Crystal record: Sb2RuFeO6 (R3)

This crystal was modelled from Bi2RuFeO6 (R3; itself made from BiFeO3 by substitution) by replacing Bi by Sb.

PBEsol: plane-wave DFT (VASP), gave the structure
MACE-MPA-0: machine-learned potential, relaxed for itself

Computing times, on virtual CPUs of a shared server
Method | k-points | One run
PBEsol (VASP) | 8×8×8 | 2.4 min on 8 CPUs
MACE-MPA-0 | n/a | under 1 s on 1 CPU
One run is the wall time to compute the 10-atom cell from scratch, at fixed geometry with those k-points, plus any analysis of its bands, orbitals and charges, which differs between methods.

The density of states is a broadened average over interpolated bands, and can be 20% or more from the value at the Fermi level itself. PBEsol often misses the gap of magnetic compounds like this one. The spins were started parallel, and another order may lie lower.

The crystal is trigonal (R3). Its primitive cell in POSCAR format:
Sb2RuFeO6
1.0
2.7812 1.6057 4.5086
-2.7812 1.6057 4.5086
0 -3.2115 4.5086
O Fe Ru Sb
6 1 1 2
Direct
0.0498 0.8774 0.4212
0.8774 0.4212 0.0498
0.4212 0.0498 0.8774
0.5449 0.9235 0.3849
0.9235 0.3849 0.5449
0.3849 0.5449 0.9235
0.2267 0.2267 0.2267
0.7151 0.7151 0.7151
0.5025 0.5025 0.5025
0.0079 0.0079 0.0079

At 0 K, MACE-MPA-0 finds almost no stiffness against one strain.

Property | Method and value
Formation energy (eV/atom) | PBEsol gives −1.123
Spin moment per atom (μB) | PBEsol gives 0.38
Volume per atom (Å³) | PBEsol gives 12.08, MACE-MPA-0 gives 13.50
Density of states within 0.4 eV of E_F (states/eV per atom) | PBEsol gives 0.66

It has no band gap in PBEsol, and the states at the Fermi level are mainly Ru d and Fe d. Local-orbital PBE in the program CP2K has no result, as it didn't converge within the allowed steps.